Relaxed structures: VS

Hydrostatic pressure was applied to VS. The atoms and the lattice relaxed at each pressure.

VS (P63/mmc), unstable to distortion according to a learned potential, relaxed in r2SCAN (VASP):
{"group": "P6_3/mmc", "cell": {"a": 3.176, "c": 6.069}, "sites": [["S", "2c", "1/3", "2/3", 0.25], ["V", "2a", 0, 0, 0]]}

VS (P63/mmc), unstable to distortion according to a learned potential, relaxed in AM05 (VASP):
{"group": "P6_3/mmc", "cell": {"a": 3.113, "c": 6.058}, "sites": [["S", "2c", "1/3", "2/3", 0.25], ["V", "2a", 0, 0, 0]]}

VS (P63/mmc), unstable to distortion according to a learned potential, relaxed in vdW-DF3-opt1 (Quantum ESPRESSO):
{"group": "P6_3/mmc", "cell": {"a": 3.143, "c": 6.071}, "sites": [["S", "2c", "1/3", "2/3", 0.25], ["V", "2a", 0, 0, 0]]}

VS (P63/mmc), at 2.5 GPa, relaxed in r2SCAN (VASP):
{"group": "P6_3/mmc", "cell": {"a": 3.157, "c": 6.051}, "sites": [["S", "2c", "1/3", "2/3", 0.25], ["V", "2a", 0, 0, 0]]}

VS (P63/mmc), at 2.5 GPa, relaxed in PBEsol (Quantum ESPRESSO):
{"group": "P6_3/mmc", "cell": {"a": 3.103, "c": 6.038}, "sites": [["S", "2c", "1/3", "2/3", 0.25], ["V", "2a", 0, 0, 0]]}

VS (P63/mmc), at 2.5 GPa, relaxed in AM05 (VASP):
{"group": "P6_3/mmc", "cell": {"a": 3.096, "c": 6.042}, "sites": [["S", "2c", "1/3", "2/3", 0.25], ["V", "2a", 0, 0, 0]]}

VS (P63/mmc), at 2.5 GPa, relaxed in vdW-DF3-opt1 (Quantum ESPRESSO):
{"group": "P6_3/mmc", "cell": {"a": 3.126, "c": 6.054}, "sites": [["S", "2c", "1/3", "2/3", 0.25], ["V", "2a", 0, 0, 0]]}

VS (P63/mmc), at 5 GPa, relaxed in r2SCAN (VASP):
{"group": "P6_3/mmc", "cell": {"a": 3.14, "c": 6.035}, "sites": [["S", "2c", "1/3", "2/3", 0.25], ["V", "2a", 0, 0, 0]]}

VS (P63/mmc), at 5 GPa, relaxed in PBEsol (Quantum ESPRESSO):
{"group": "P6_3/mmc", "cell": {"a": 3.087, "c": 6.023}, "sites": [["S", "2c", "1/3", "2/3", 0.25], ["V", "2a", 0, 0, 0]]}

VS (P63/mmc), at 5 GPa, relaxed in AM05 (VASP):
{"group": "P6_3/mmc", "cell": {"a": 3.08, "c": 6.026}, "sites": [["S", "2c", "1/3", "2/3", 0.25], ["V", "2a", 0, 0, 0]]}

VS (P63/mmc), at 5 GPa, relaxed in vdW-DF3-opt1 (Quantum ESPRESSO):
{"group": "P6_3/mmc", "cell": {"a": 3.109, "c": 6.039}, "sites": [["S", "2c", "1/3", "2/3", 0.25], ["V", "2a", 0, 0, 0]]}

VS (P63/mmc), at 7.5 GPa, relaxed in r2SCAN (VASP):
{"group": "P6_3/mmc", "cell": {"a": 3.124, "c": 6.019}, "sites": [["S", "2c", "1/3", "2/3", 0.25], ["V", "2a", 0, 0, 0]]}

VS (P63/mmc), at 7.5 GPa, relaxed in PBEsol (Quantum ESPRESSO):
{"group": "P6_3/mmc", "cell": {"a": 3.073, "c": 6.008}, "sites": [["S", "2c", "1/3", "2/3", 0.25], ["V", "2a", 0, 0, 0]]}

VS (P63/mmc), at 7.5 GPa, relaxed in AM05 (VASP):
{"group": "P6_3/mmc", "cell": {"a": 3.066, "c": 6.012}, "sites": [["S", "2c", "1/3", "2/3", 0.25], ["V", "2a", 0, 0, 0]]}

VS (P63/mmc), at 7.5 GPa, relaxed in vdW-DF3-opt1 (Quantum ESPRESSO):
{"group": "P6_3/mmc", "cell": {"a": 3.094, "c": 6.024}, "sites": [["S", "2c", "1/3", "2/3", 0.25], ["V", "2a", 0, 0, 0]]}

VS (P63/mmc), at 10 GPa, relaxed in r2SCAN (VASP):
{"group": "P6_3/mmc", "cell": {"a": 3.109, "c": 6.004}, "sites": [["S", "2c", "1/3", "2/3", 0.25], ["V", "2a", 0, 0, 0]]}

VS (P63/mmc), at 10 GPa, relaxed in PBEsol (Quantum ESPRESSO):
{"group": "P6_3/mmc", "cell": {"a": 3.059, "c": 5.995}, "sites": [["S", "2c", "1/3", "2/3", 0.25], ["V", "2a", 0, 0, 0]]}

VS (P63/mmc), at 10 GPa, relaxed in AM05 (VASP):
{"group": "P6_3/mmc", "cell": {"a": 3.052, "c": 5.998}, "sites": [["S", "2c", "1/3", "2/3", 0.25], ["V", "2a", 0, 0, 0]]}

VS (P63/mmc), at 10 GPa, relaxed in vdW-DF3-opt1 (Quantum ESPRESSO):
{"group": "P6_3/mmc", "cell": {"a": 3.079, "c": 6.01}, "sites": [["S", "2c", "1/3", "2/3", 0.25], ["V", "2a", 0, 0, 0]]}
